Relaxed structures: LaIn2

In LaIn2, every In atom was replaced by Zn, Ga or Au. Each began in the structure of LaIn2, and the atoms and the lattice relaxed within its symmetry.

LaIn2 (Imma), relaxed in r2SCAN (VASP):
{"group": "Imma", "cell": {"a": 4.78, "b": 7.735, "c": 9.241}, "sites": [["In", "8h", 0, 0.0525, 0.16], ["La", "4e", 0, 0.25, 0.5602]]}

LaIn2 (Imma), relaxed in PBEsol (VASP):
{"group": "Imma", "cell": {"a": 4.763, "b": 7.583, "c": 9.063}, "sites": [["In", "8h", 0, 0.05, 0.1606], ["La", "4e", 0, 0.25, 0.5554]]}

LaIn2 (Imma), relaxed in optB88-vdW (CP2K):
{"group": "Imma", "cell": {"a": 4.812, "b": 7.731, "c": 9.364}, "sites": [["In", "8h", 0, 0.0508, 0.1592], ["La", "4e", 0, 0.25, 0.5603]]}

LaZn2 (Imma), relaxed in r2SCAN (VASP):
{"group": "Imma", "cell": {"a": 4.672, "b": 7.581, "c": 7.492}, "sites": [["La", "4e", 0, 0.25, 0.4585], ["Zn", "8h", 0, 0.0625, 0.8363]]}

LaGa2 (Imma), relaxed in r2SCAN (VASP):
{"group": "Imma", "cell": {"a": 4.346, "b": 7.274, "c": 8.685}, "sites": [["Ga", "8h", 0, 0.0651, 0.1679], ["La", "4e", 0, 0.25, 0.5628]]}

LaGa2 (Imma), relaxed in PBEsol (VASP):
{"group": "Imma", "cell": {"a": 4.339, "b": 7.207, "c": 8.46}, "sites": [["Ga", "8h", 0, 0.0637, 0.1655], ["La", "4e", 0, 0.25, 0.5624]]}

LaGa2 (Imma), relaxed in optB88-vdW (CP2K):
{"group": "Imma", "cell": {"a": 4.394, "b": 7.327, "c": 8.791}, "sites": [["Ga", "8h", 0, 0.0625, 0.1675], ["La", "4e", 0, 0.25, 0.5618]]}

LaAu2 (Imma), relaxed in PBEsol (VASP):
{"group": "Imma", "cell": {"a": 4.686, "b": 7.099, "c": 8.254}, "sites": [["Au", "8h", 0, 0.0344, 0.8361], ["La", "4e", 0, 0.25, 0.4672]]}
